Relaxed structures: K2TaAlO6

A uniaxial stress strained K2TaAlO6 along [001]. Positive strain is tensile. The atoms and the rest of the lattice relaxed, so that the only stress is the imposed one.

K2TaAlO6 (Fm-3m), relaxed in r2SCAN (our DFT code):
{"group": "Fm-3m", "cell": {"a": 7.81}, "sites": [["Al", "4a", 0, 0, 0], ["K", "8c", 0.25, 0.25, 0.25], ["O", "24e", 0, 0, 0.2453], ["Ta", "4b", 0, 0, 0.5]]}

K2TaAlO6 (Fm-3m), relaxed in PBEsol (our DFT code):
{"group": "Fm-3m", "cell": {"a": 7.801}, "sites": [["Al", "4a", 0, 0, 0], ["K", "8c", 0.25, 0.25, 0.25], ["O", "24e", 0, 0, 0.2454], ["Ta", "4b", 0, 0, 0.5]]}

K2TaAlO6 (Fm-3m), relaxed in SOGGA (VASP):
{"group": "Fm-3m", "cell": {"a": 7.796}, "sites": [["Al", "4a", 0, 0, 0], ["K", "8c", 0.25, 0.25, 0.25], ["O", "24e", 0, 0, 0.2452], ["Ta", "4b", 0, 0, 0.5]]}

K2TaAlO6 (Fm-3m), relaxed in r2SCAN+SOC (our DFT code):
{"group": "Fm-3m", "cell": {"a": 7.809}, "sites": [["Al", "4a", 0, 0, 0], ["K", "8c", 0.25, 0.25, 0.25], ["O", "24e", 0, 0, 0.2454], ["Ta", "4b", 0, 0, 0.5]]}

K2TaAlO6 (Fm-3m), relaxed in HISS (our DFT code):
{"group": "Fm-3m", "cell": {"a": 7.772}, "sites": [["Al", "4a", 0, 0, 0], ["K", "8c", 0.25, 0.25, 0.25], ["O", "24e", 0, 0, 0.2457], ["Ta", "4b", 0, 0, 0.5]]}

K2TaAlO6 (Fm-3m), relaxed in HSE06 (our DFT code):
{"group": "Fm-3m", "cell": {"a": 7.808}, "sites": [["Al", "4a", 0, 0, 0], ["K", "8c", 0.25, 0.25, 0.25], ["O", "24e", 0, 0, 0.2457], ["Ta", "4b", 0, 0, 0.5]]}

K2TaAlO6 (Fm-3m), -1.5% uniaxial strain along [001], relaxed in r2SCAN (our DFT code):
{"group": "I4/mmm", "cell": {"a": 5.542, "c": 7.693}, "sites": [["Al", "2a", 0, 0, 0], ["K", "4d", 0, 0.5, 0.25], ["O", "4e", 0, 0, 0.2437], ["O", "8h", 0.2459, 0.2459, 0], ["Ta", "2b", 0, 0, 0.5]]}

K2TaAlO6 (Fm-3m), -1.5% uniaxial strain along [001], relaxed in PBEsol (our DFT code):
{"group": "I4/mmm", "cell": {"a": 5.536, "c": 7.684}, "sites": [["Al", "2a", 0, 0, 0], ["K", "4d", 0, 0.5, 0.25], ["O", "4e", 0, 0, 0.2437], ["O", "8h", 0.2459, 0.2459, 0], ["Ta", "2b", 0, 0, 0.5]]}

K2TaAlO6 (Fm-3m), -1.5% uniaxial strain along [001], relaxed in SOGGA (VASP):
{"group": "I4/mmm", "cell": {"a": 5.531, "c": 7.679}, "sites": [["Al", "2a", 0, 0, 0], ["K", "4d", 0, 0.5, 0.25], ["O", "4e", 0, 0, 0.2436], ["O", "8h", 0.2457, 0.2457, 0], ["Ta", "2b", 0, 0, 0.5]]}

K2TaAlO6 (Fm-3m), -1.5% uniaxial strain along [001], relaxed in r2SCAN+SOC (our DFT code):
{"group": "I4/mmm", "cell": {"a": 5.542, "c": 7.692}, "sites": [["Al", "2a", 0, 0, 0], ["K", "4d", 0, 0.5, 0.25], ["O", "4e", 0, 0, 0.2437], ["O", "8h", 0.2459, 0.2459, 0], ["Ta", "2b", 0, 0, 0.5]]}

K2TaAlO6 (Fm-3m), -1.5% uniaxial strain along [001], relaxed in HISS (our DFT code):
{"group": "I4/mmm", "cell": {"a": 5.516, "c": 7.655}, "sites": [["Al", "2a", 0, 0, 0], ["K", "4d", 0, 0.5, 0.25], ["O", "4e", 0, 0, 0.2439], ["O", "8h", 0.2463, 0.2463, 0], ["Ta", "2b", 0, 0, 0.5]]}

K2TaAlO6 (Fm-3m), -1.5% uniaxial strain along [001], relaxed in HSE06 (our DFT code):
{"group": "I4/mmm", "cell": {"a": 5.541, "c": 7.691}, "sites": [["Al", "2a", 0, 0, 0], ["K", "4d", 0, 0.5, 0.25], ["O", "4e", 0, 0, 0.2439], ["O", "8h", 0.2463, 0.2463, 0], ["Ta", "2b", 0, 0, 0.5]]}

K2TaAlO6 (Fm-3m), -3% uniaxial strain along [001], relaxed in r2SCAN (our DFT code):
{"group": "I4/mmm", "cell": {"a": 5.563, "c": 7.575}, "sites": [["Al", "2a", 0, 0, 0], ["K", "4d", 0, 0.5, 0.25], ["O", "4e", 0, 0, 0.2422], ["O", "8h", 0.2464, 0.2464, 0], ["Ta", "2b", 0, 0, 0.5]]}

K2TaAlO6 (Fm-3m), -3% uniaxial strain along [001], relaxed in PBEsol (our DFT code):
{"group": "I4/mmm", "cell": {"a": 5.555, "c": 7.567}, "sites": [["Al", "2a", 0, 0, 0], ["K", "4d", 0, 0.5, 0.25], ["O", "4e", 0, 0, 0.2423], ["O", "8h", 0.2464, 0.2464, 0], ["Ta", "2b", 0, 0, 0.5]]}

K2TaAlO6 (Fm-3m), -3% uniaxial strain along [001], relaxed in SOGGA (VASP):
{"group": "I4/mmm", "cell": {"a": 5.551, "c": 7.562}, "sites": [["Al", "2a", 0, 0, 0], ["K", "4d", 0, 0.5, 0.25], ["O", "4e", 0, 0, 0.2421], ["O", "8h", 0.2462, 0.2462, 0], ["Ta", "2b", 0, 0, 0.5]]}

K2TaAlO6 (Fm-3m), -3% uniaxial strain along [001], relaxed in r2SCAN+SOC (our DFT code):
{"group": "I4/mmm", "cell": {"a": 5.563, "c": 7.574}, "sites": [["Al", "2a", 0, 0, 0], ["K", "4d", 0, 0.5, 0.25], ["O", "4e", 0, 0, 0.2423], ["O", "8h", 0.2465, 0.2465, 0], ["Ta", "2b", 0, 0, 0.5]]}

K2TaAlO6 (Fm-3m), -3% uniaxial strain along [001], relaxed in HISS (our DFT code):
{"group": "I4/mmm", "cell": {"a": 5.538, "c": 7.539}, "sites": [["Al", "2a", 0, 0, 0], ["K", "4d", 0, 0.5, 0.25], ["O", "4e", 0, 0, 0.2423], ["O", "8h", 0.2469, 0.2469, 0], ["Ta", "2b", 0, 0, 0.5]]}

K2TaAlO6 (Fm-3m), -3% uniaxial strain along [001], relaxed in HSE06 (our DFT code):
{"group": "I4/mmm", "cell": {"a": 5.563, "c": 7.573}, "sites": [["Al", "2a", 0, 0, 0], ["K", "4d", 0, 0.5, 0.25], ["O", "4e", 0, 0, 0.2424], ["O", "8h", 0.2469, 0.2469, 0], ["Ta", "2b", 0, 0, 0.5]]}

K2TaAlO6 (Fm-3m), -4.5% uniaxial strain along [001], relaxed in r2SCAN (our DFT code):
{"group": "I4/mmm", "cell": {"a": 5.585, "c": 7.458}, "sites": [["Al", "2a", 0, 0, 0], ["K", "4d", 0, 0.5, 0.25], ["O", "4e", 0, 0, 0.2409], ["O", "8h", 0.247, 0.247, 0], ["Ta", "2b", 0, 0, 0.5]]}

K2TaAlO6 (Fm-3m), -4.5% uniaxial strain along [001], relaxed in PBEsol (our DFT code):
{"group": "I4/mmm", "cell": {"a": 5.576, "c": 7.45}, "sites": [["Al", "2a", 0, 0, 0], ["K", "4d", 0, 0.5, 0.25], ["O", "4e", 0, 0, 0.241], ["O", "8h", 0.247, 0.247, 0], ["Ta", "2b", 0, 0, 0.5]]}

K2TaAlO6 (Fm-3m), -4.5% uniaxial strain along [001], relaxed in SOGGA (VASP):
{"group": "I4/mmm", "cell": {"a": 5.572, "c": 7.445}, "sites": [["Al", "2a", 0, 0, 0], ["K", "4d", 0, 0.5, 0.25], ["O", "4e", 0, 0, 0.2409], ["O", "8h", 0.2467, 0.2467, 0], ["Ta", "2b", 0, 0, 0.5]]}

K2TaAlO6 (Fm-3m), -4.5% uniaxial strain along [001], relaxed in r2SCAN+SOC (our DFT code):
{"group": "I4/mmm", "cell": {"a": 5.585, "c": 7.457}, "sites": [["Al", "2a", 0, 0, 0], ["K", "4d", 0, 0.5, 0.25], ["O", "4e", 0, 0, 0.241], ["O", "8h", 0.247, 0.247, 0], ["Ta", "2b", 0, 0, 0.5]]}

K2TaAlO6 (Fm-3m), -4.5% uniaxial strain along [001], relaxed in HISS (our DFT code):
{"group": "I4/mmm", "cell": {"a": 5.56, "c": 7.422}, "sites": [["Al", "2a", 0, 0, 0], ["K", "4d", 0, 0.5, 0.25], ["O", "4e", 0, 0, 0.2409], ["O", "8h", 0.2475, 0.2475, 0], ["Ta", "2b", 0, 0, 0.5]]}

K2TaAlO6 (Fm-3m), -4.5% uniaxial strain along [001], relaxed in HSE06 (our DFT code):
{"group": "I4/mmm", "cell": {"a": 5.585, "c": 7.456}, "sites": [["Al", "2a", 0, 0, 0], ["K", "4d", 0, 0.5, 0.25], ["O", "4e", 0, 0, 0.241], ["O", "8h", 0.2475, 0.2475, 0], ["Ta", "2b", 0, 0, 0.5]]}

K2TaAlO6 (Fm-3m), -4.5% uniaxial strain along [001], other dimensions held, relaxed in r2SCAN (our DFT code):
{"group": "I4/mmm", "cell": {"a": 5.522, "c": 7.458}, "sites": [["Al", "2a", 0, 0, 0], ["K", "4d", 0, 0.5, 0.25], ["O", "4e", 0, 0, 0.2412], ["O", "8h", 0.2458, 0.2458, 0], ["Ta", "2b", 0, 0, 0.5]]}

K2TaAlO6 (Fm-3m), -4.5% uniaxial strain along [001], other dimensions held, relaxed in PBEsol (our DFT code):
{"group": "I4/mmm", "cell": {"a": 5.516, "c": 7.45}, "sites": [["Al", "2a", 0, 0, 0], ["K", "4d", 0, 0.5, 0.25], ["O", "4e", 0, 0, 0.2412], ["O", "8h", 0.2458, 0.2458, 0], ["Ta", "2b", 0, 0, 0.5]]}

K2TaAlO6 (Fm-3m), -4.5% uniaxial strain along [001], other dimensions held, relaxed in SOGGA (VASP):
{"group": "I4/mmm", "cell": {"a": 5.512, "c": 7.445}, "sites": [["Al", "2a", 0, 0, 0], ["K", "4d", 0, 0.5, 0.25], ["O", "4e", 0, 0, 0.2411], ["O", "8h", 0.2456, 0.2456, 0], ["Ta", "2b", 0, 0, 0.5]]}

K2TaAlO6 (Fm-3m), -4.5% uniaxial strain along [001], other dimensions held, relaxed in r2SCAN+SOC (our DFT code):
{"group": "I4/mmm", "cell": {"a": 5.522, "c": 7.457}, "sites": [["Al", "2a", 0, 0, 0], ["K", "4d", 0, 0.5, 0.25], ["O", "4e", 0, 0, 0.2412], ["O", "8h", 0.2458, 0.2458, 0], ["Ta", "2b", 0, 0, 0.5]]}

K2TaAlO6 (Fm-3m), -4.5% uniaxial strain along [001], other dimensions held, relaxed in HISS (our DFT code):
{"group": "I4/mmm", "cell": {"a": 5.496, "c": 7.422}, "sites": [["Al", "2a", 0, 0, 0], ["K", "4d", 0, 0.5, 0.25], ["O", "4e", 0, 0, 0.2412], ["O", "8h", 0.2462, 0.2462, 0], ["Ta", "2b", 0, 0, 0.5]]}

K2TaAlO6 (Fm-3m), -4.5% uniaxial strain along [001], other dimensions held, relaxed in HSE06 (our DFT code):
{"group": "I4/mmm", "cell": {"a": 5.521, "c": 7.456}, "sites": [["Al", "2a", 0, 0, 0], ["K", "4d", 0, 0.5, 0.25], ["O", "4e", 0, 0, 0.2413], ["O", "8h", 0.2462, 0.2462, 0], ["Ta", "2b", 0, 0, 0.5]]}
